Nd2Mn3Ge3Si2 (Ibam)

The starting structure is that of La2Ru3Ge5 (Ibam), with La replaced by Nd, Ru replaced by Mn, and the Ge on one of its sites replaced by Si.

VASP relaxed the atoms and the lattice in PBE, with PBE PAW potentials (Si, Mn_pv, Ge_d, Nd_3), a 520 eV cutoff, Gaussian smearing of 0.1 eV and 5×5×5 k-points along the computed cell's own vectors. The spins are collinear and spin–orbit coupling is left out, so no moment has an orbital part. An atom's moment is the part within a sphere round it, so the atoms' moments needn't add up to the cell's. In a test, such moments on V to Ni lay typically 0.2 to 0.4 μB from measured ordered moments. In a test, a search of spin orders like the one below ended with antiparallel spins for three in four known antiferromagnets, and with parallel ones for seven in eight ferromagnets.

Computing times, on virtual CPUs of a shared Intel Xeon server
Method | k-points | Work | Runs | Total CPU time
PBE (VASP) | 5×5×5 | 1 cell of 20 atoms, relaxed | 7 | 11 h
A total includes any relaxation, mostly from another method's geometry, and further runs for band edges, spin states, other properties or references, whose cells and meshes can differ.

The 4f electrons of Nd are frozen in the core, as in Nd³⁺, so no computed moment includes theirs. By Hund's rules the free ion has 3.27 μB, from spin and orbit together, and a crystal's field can lower that. The PBE formation energy is against the pure elements, each relaxed by the same method, and has no fitted corrections. In a test on known compounds, such values lay typically 0.05 eV per atom from measured enthalpies, and over 0.18 in one case of ten. It doesn't show whether the crystal is stable against other compounds.

The crystal is orthorhombic (Ibam). Its 20-atom cell in extended XYZ format, in Å:
20
Lattice="-4.8934 6.1694 2.8862 4.8934 -6.1694 2.8862 4.8934 6.1694 -2.8862" pbc="T T T"
Si 1.653 7.328 0
Si 1.653 5.011 2.886
Si 3.241 -1.159 2.886
Si 3.241 1.159 0
Mn -0.929 1.757 2.886
Mn 3.965 4.412 2.886
Mn 5.822 4.412 0
Mn 0.929 1.757 0
Mn 0 6.169 1.443
Mn 4.893 0 1.443
Ge 4.893 2.634 1.443
Ge 4.893 -2.634 1.443
Ge 0 0 1.443
Ge 0 8.803 1.443
Ge 0 3.536 1.443
Ge 0 0 4.329
Nd 2.319 1.651 2.886
Nd 7.468 1.651 0
Nd -2.574 4.518 2.886
Nd 2.574 4.518 0

Spin moments in μB, without the 4f electrons of Nd, in the same order of atoms:
PBE: −0.01 −0.01 −0.01 −0.01 2.17 2.17 2.17 2.17 −1.96 −1.96 −0.03 −0.03 −0.08 −0.03 −0.03 −0.08 −0.04 −0.04 −0.04 −0.04

Property | Method and value
Net spin moment of the 20-atom cell, without the 4f electrons of Nd | PBE gives 4.27 μB
Formation energy | PBE gives −0.443 eV/atom
Volume | PBE gives 17.43 Å³ per atom

In PBE the state given has antiparallel spins that don't cancel, and no gap or one of under 0.1 eV. Its spins started with sizes of 4 μB on Mn. The crystal was first relaxed from a start with parallel spins, and two other patterns of signs were then tried at that geometry. The lower lay 20 meV per atom of Mn below the first state, so it was relaxed in its turn and is the one given. The first had parallel spins, with a net moment of 11.08 μB for this cell. An order that wasn't tried may lie lower. The relaxation kept the symmetry of the atoms and their starting spins. Any distortions of under 0.02 Å were then averaged out.